Relaxed structures: HfMoSi

Films of HfMoSi with (100) faces were cut to different thicknesses. Each has the bulk's composition, and bare surfaces. Indices refer to the conventional cell of the ordered crystal (Pnma). The in-plane lattice was held at the bulk's, and all atoms relaxed.

The (100) surface of HfMoSi (Pnma), 3.5 Å film, relaxed in PBEsol (VASP):
6
Lattice="3.4546 0 0 0 8.1355 0 0 0 15.8393" pbc="T T F"
Hf 0.864 1.544 6.79
Si 0.864 6.97 7.37
Mo 0.864 4.443 7.492
Mo 2.591 0.375 8.347
Si 2.591 2.902 8.469
Hf 2.591 5.612 9.049

The (100) surface of HfMoSi (Pnma), 6.9 Å film, relaxed in PBEsol (VASP):
12
Lattice="3.4546 0 0 0 8.1355 0 0 0 19.2903" pbc="T T F"
Hf 0.864 1.352 6.78
Mo 0.864 4.547 7.262
Si 0.864 6.983 7.806
Si 2.591 3.001 7.914
Mo 2.591 0.528 8.736
Hf 2.591 5.416 9.285
Hf 0.864 2.72 10.006
Mo 0.864 7.607 10.554
Si 0.864 5.135 11.377
Si 2.591 1.152 11.485
Mo 2.591 3.589 12.028
Hf 2.591 6.784 12.51

The (100) surface of HfMoSi (Pnma), 10.4 Å film, relaxed in PBEsol (VASP):
18
Lattice="3.4546 0 0 0 8.1355 0 0 0 22.7414" pbc="T T F"
Hf 0.864 1.397 6.757
Mo 0.864 4.539 7.273
Si 0.864 6.978 7.796
Si 2.591 3.008 7.933
Mo 2.591 0.532 8.711
Hf 2.591 5.423 9.305
Hf 0.864 2.697 9.99
Mo 0.864 7.625 10.53
Si 2.591 1.096 11.342
Si 0.864 5.164 11.4
Mo 2.591 3.557 12.211
Hf 2.591 6.765 12.751
Hf 0.864 1.356 13.436
Mo 0.864 4.6 14.031
Si 0.864 7.076 14.809
Si 2.591 2.91 14.945
Mo 2.591 0.472 15.469
Hf 2.591 5.465 15.984

The (100) surface of HfMoSi (Pnma), 13.8 Å film, relaxed in PBEsol (VASP):
24
Lattice="3.4546 0 0 0 8.1355 0 0 0 26.1924" pbc="T T F"
Hf 0.864 1.383 6.752
Mo 0.864 4.533 7.284
Si 0.864 6.973 7.8
Si 2.591 2.997 7.921
Mo 2.591 0.525 8.71
Hf 2.591 5.421 9.308
Hf 0.864 2.688 9.976
Mo 0.864 7.617 10.533
Si 2.591 1.089 11.342
Si 0.864 5.183 11.408
Mo 2.591 3.554 12.182
Hf 2.591 6.777 12.779
Hf 0.864 1.358 13.414
Mo 0.864 4.582 14.011
Si 2.591 2.953 14.784
Si 0.864 7.047 14.85
Mo 2.591 0.518 15.66
Hf 2.591 5.447 16.217
Hf 0.864 2.715 16.885
Mo 0.864 7.61 17.482
Si 0.864 5.138 18.271
Si 2.591 1.162 18.392
Mo 2.591 3.602 18.908
Hf 2.591 6.752 19.44
